Hexagonal YPtPdIn from first principles

The starting structure is a calculated one from the Open Quantum Materials Database.

VASP relaxed the cell in r2SCAN, with PBE PAW potentials (Y_sv, Pd, In_d, Pt), a 450 eV cutoff, Gaussian smearing of 0.1 eV. That geometry also served for the hybrid HSE06 (VASP). A copy was also relaxed with PBEsol (GPAW) and the machine-learned potential MACE-MPA-0.

Computing times, on virtual CPUs of a shared AMD EPYC server
Method | k-points | One run
r2SCAN (VASP) | 9×9×4 | not given
r2SCAN (GPAW) | 9×9×4 | 19 min on 8 CPUs
PBEsol (GPAW) | 9×9×4 | 89 s on 8 CPUs
TPSS (VASP) | 9×9×4 | not given
HSE06 (VASP) | 8×8×4 | not given
MN12-SX (VASP) | 8×8×4 | not given
MACE-MPA-0 | n/a | under 1 s on 1 CPU
PBEsol+DMFT (w2dynamics) | 10×10×4 | not given
One run is the wall time to compute the 8-atom cell from scratch, at fixed geometry with those k-points, plus any analysis of its bands, orbitals and charges, which differs between methods. HSE06 (VASP) takes its exact exchange from every second k-point along each axis. MN12-SX (VASP) takes its exact exchange from every second k-point along each axis. DMFT's k-points and times are for primitive cells, which can have fewer atoms, and one run covers its bands and all the iterations of its loop.

HSE06 tends to make a metal's bands too wide and its moments too large, so a GGA is often nearer to measurement. The density of states is a broadened average over interpolated bands, and can be 20% or more from the value at the Fermi level itself.

{"space_group": "P63mc (No. 186)", "abc_angstrom": [4.562, 4.562, 8.984], "angles": [90, 90, 120], "sites": [["Y", "2b", 0.6667, 0.3333, 0.4995], ["Pd", "2b", 0.3333, 0.6667, 0.336], ["In", "2a", 0, 0, 0.2453], ["Pt", "2b", 0.6667, 0.3333, 0.1598]]}

Method | Formation energy (eV/atom) | Volume per atom (Å³) | Bulk modulus (GPa) | Density of states within 0.4 eV of E_F (states/eV per atom)
r2SCAN | −1.004 | 20.24 | n/a | 0.51
HSE06 | n/a | n/a | n/a | 0.46
PBEsol | −0.915 | 19.68 | n/a | 0.53
MACE-MPA-0 | −0.909 | 20.83 | 103 | n/a

It has no band gap in r2SCAN. It has none in HSE06 or MN12-SX either. Dynamical mean-field theory (PBEsol+DMFT in w2dynamics; U = 5.1 eV and J = 0.7 eV on Pd d) describes the paramagnet at 600 K. Such results depend on U and J. The paramagnet is a Fermi liquid. It has a mass enhancement of 1.0 and no large unscreened d moment.

At 0 K, MACE-MPA-0 finds no imaginary vibration in a supercell of 32 atoms.